Relaxed structures: MoPt7

In MoPt7, every Mo atom was replaced by Cr or W. Each began in the structure of MoPt7, and the atoms and the lattice relaxed within its symmetry.

MoPt7 (I4/mmm), relaxed in PBEsol (VASP):
{"group": "I4/mmm", "cell": {"a": 3.908, "c": 15.708}, "sites": [["Mo", "2a", 0, 0, 0], ["Pt", "2b", 0, 0, 0.5], ["Pt", "4e", 0, 0, 0.2525], ["Pt", "8g", 0, 0.5, 0.121]]}

CrPt7 (I4/mmm), spin-polarized, relaxed in PBEsol (VASP):
{"group": "I4/mmm", "cell": {"a": 3.883, "c": 15.569}, "sites": [["Cr", "2a", 0, 0, 0], ["Pt", "2b", 0, 0, 0.5], ["Pt", "4e", 0, 0, 0.2522], ["Pt", "8g", 0, 0.5, 0.1204]]}

WPt7 (I4/mmm), relaxed in PBEsol (VASP):
{"group": "I4/mmm", "cell": {"a": 3.924, "c": 15.65}, "sites": [["Pt", "2b", 0, 0, 0.5], ["Pt", "4e", 0, 0, 0.2529], ["Pt", "8g", 0, 0.5, 0.1204], ["W", "2a", 0, 0, 0]]}
